Relaxed structures: CeNi2Ge2

The amount of Co in CeNi2Ge2 was varied, by putting it in place of one Ni atom in cells of 25 and 10 atoms. In each cell the atoms and the lattice relaxed.

CeNi2Ge2 (I4/mmm), spin-polarized, relaxed in OFR2 (VASP):
{"group": "I4/mmm", "cell": {"a": 4.106, "c": 9.601}, "sites": [["Ce", "2a", 0, 0, 0], ["Ge", "4e", 0, 0, 0.3687], ["Ni", "4d", 0, 0.5, 0.25]]}

CeNi2Ge2 (I4/mmm), spin-polarized, relaxed in SCAN+rVV10 (VASP):
{"group": "I4/mmm", "cell": {"a": 4.099, "c": 9.535}, "sites": [["Ce", "2a", 0, 0, 0], ["Ge", "4e", 0, 0, 0.3667], ["Ni", "4d", 0, 0.5, 0.25]]}

Co substituting for Ni in CeNi2Ge2 (I4/mmm), 25% Co, spin-polarized, relaxed in PBEsol (VASP):
10
Lattice="2.0282 -2.0282 -4.8652 -2.0282 2.0282 -4.8652 4.0547 4.0547 0" pbc="T T T"
Ge 2.028 2.027 -8.468
Ge 0 0 -6.128
Ce 2.023 2.023 -4.865
Ge 0 0 -3.603
Ni 2.028 0 -2.433
Co 0 2.028 -2.433
Ni 4.055 2.027 -2.433
Ni 2.027 4.055 -2.433
Ge 2.027 2.028 -1.262
Ce 0.005 0.005 0

Co substituting for Ni in CeNi2Ge2 (I4/mmm), 25% Co, spin-polarized, relaxed in SCAN+rVV10 (VASP) (doubtful):
10
Lattice="2.0429 -2.0429 -4.818 -2.0429 2.0429 -4.818 4.0785 4.0785 0" pbc="T T T"
Ge 2.039 2.047 -8.363
Ge 4.071 4.078 -6.091
Ce 2.036 2.036 -4.818
Ge 4.078 4.071 -3.545
Ni 2.041 -0.002 -2.409
Co -0.002 2.041 -2.409
Ni 4.08 2.037 -2.409
Ni 2.037 4.08 -2.409
Ge 2.047 2.039 -1.273
Ce 0.003 0.003 0
